Relaxed structures: Ca3WO6

In Ca3WO6, every Ca atom was replaced by Mg, Sr or Ba. Each began in the structure of Ca3WO6, and the atoms and the lattice relaxed within its symmetry.

Ba3WO6 (R-3), relaxed in PBEsol (GPAW):
{"group": "R-3", "cell": {"a": 10.273, "c": 11.992}, "sites": [["Ba", "18f", 0.0394, 0.2691, 0.7073], ["O", "18f", 0.0235, 0.1686, 0.9103], ["O", "18f", 0.0246, 0.1641, 0.4055], ["W", "3a", 0, 0, 0], ["W", "3b", 0, 0, 0.5]]}

Sr3WO6 (R-3), held on the lattice of Ca3WO6, relaxed in r2SCAN (VASP):
{"group": "R-3", "cell": {"a": 9.39, "c": 11.002}, "sites": [["O", "18f", 0.0125, 0.175, 0.9037], ["O", "18f", 0.029, 0.1771, 0.3988], ["Sr", "18f", 0.0436, 0.2714, 0.7064], ["W", "3a", 0, 0, 0], ["W", "3b", 0, 0, 0.5]]}

Sr3WO6 (R-3), held on the lattice of Ca3WO6, relaxed in PBEsol (GPAW):
{"group": "R-3", "cell": {"a": 9.33, "c": 10.941}, "sites": [["O", "18f", 0.013, 0.176, 0.9036], ["O", "18f", 0.0295, 0.1779, 0.3985], ["Sr", "18f", 0.0442, 0.2712, 0.7059], ["W", "3a", 0, 0, 0], ["W", "3b", 0, 0, 0.5]]}
